Relaxed structures: Hf3ZrO8

Biaxial strain was applied to Hf3ZrO8 in the (001) plane. Positive strain is tensile. The atoms and the rest of the lattice relaxed, so that the only stress is the imposed one.

Hf3ZrO8 (P-4m2), -2.4% biaxial strain in the (001) plane, relaxed in PBE (VASP):
{"group": "P-4m2", "cell": {"a": 3.511, "c": 10.608}, "sites": [["Hf", "1a", 0, 0, 0], ["Hf", "2f", 0.5, 0.5, 0.2491], ["O", "2g", 0, 0.5, 0.151], ["O", "2g", 0, 0.5, 0.4], ["O", "2g", 0, 0.5, 0.6529], ["O", "2g", 0, 0.5, 0.9019], ["Zr", "1d", 0, 0, 0.5]]}

Hf3ZrO8 (P-4m2), -1.2% biaxial strain in the (001) plane, relaxed in PBE (VASP) (doubtful):
{"group": "P-4m2", "cell": {"a": 3.554, "c": 10.54}, "sites": [["Hf", "1a", 0, 0, 0], ["Hf", "2f", 0.5, 0.5, 0.2491], ["O", "2g", 0, 0.5, 0.1515], ["O", "2g", 0, 0.5, 0.4005], ["O", "2g", 0, 0.5, 0.6534], ["O", "2g", 0, 0.5, 0.9024], ["Zr", "1d", 0, 0, 0.5]]}

Hf3ZrO8 (P-4m2), +1.2% biaxial strain in the (001) plane, relaxed in PBE (VASP):
{"group": "P-4m2", "cell": {"a": 3.64, "c": 10.435}, "sites": [["Hf", "1a", 0, 0, 0], ["Hf", "2f", 0.5, 0.5, 0.2492], ["O", "2g", 0, 0.5, 0.1533], ["O", "2g", 0, 0.5, 0.4023], ["O", "2g", 0, 0.5, 0.655], ["O", "2g", 0, 0.5, 0.9041], ["Zr", "1d", 0, 0, 0.5]]}

Hf3ZrO8 (P-4m2), +2.4% biaxial strain in the (001) plane, relaxed in PBE (VASP):
{"group": "P-4m2", "cell": {"a": 3.684, "c": 10.395}, "sites": [["Hf", "1a", 0, 0, 0], ["Hf", "2f", 0.5, 0.5, 0.2492], ["O", "2g", 0, 0.5, 0.1544], ["O", "2g", 0, 0.5, 0.4034], ["O", "2g", 0, 0.5, 0.6561], ["O", "2g", 0, 0.5, 0.9052], ["Zr", "1d", 0, 0, 0.5]]}

Hf3ZrO8 (P-4m2), +2.4% biaxial strain in the (001) plane, other dimensions held, relaxed in PBE (VASP):
{"group": "P-4m2", "cell": {"a": 3.684, "c": 10.482}, "sites": [["Hf", "1a", 0, 0, 0], ["Hf", "2f", 0.5, 0.5, 0.2492], ["O", "2g", 0, 0.5, 0.1557], ["O", "2g", 0, 0.5, 0.4047], ["O", "2g", 0, 0.5, 0.6574], ["O", "2g", 0, 0.5, 0.9065], ["Zr", "1d", 0, 0, 0.5]]}
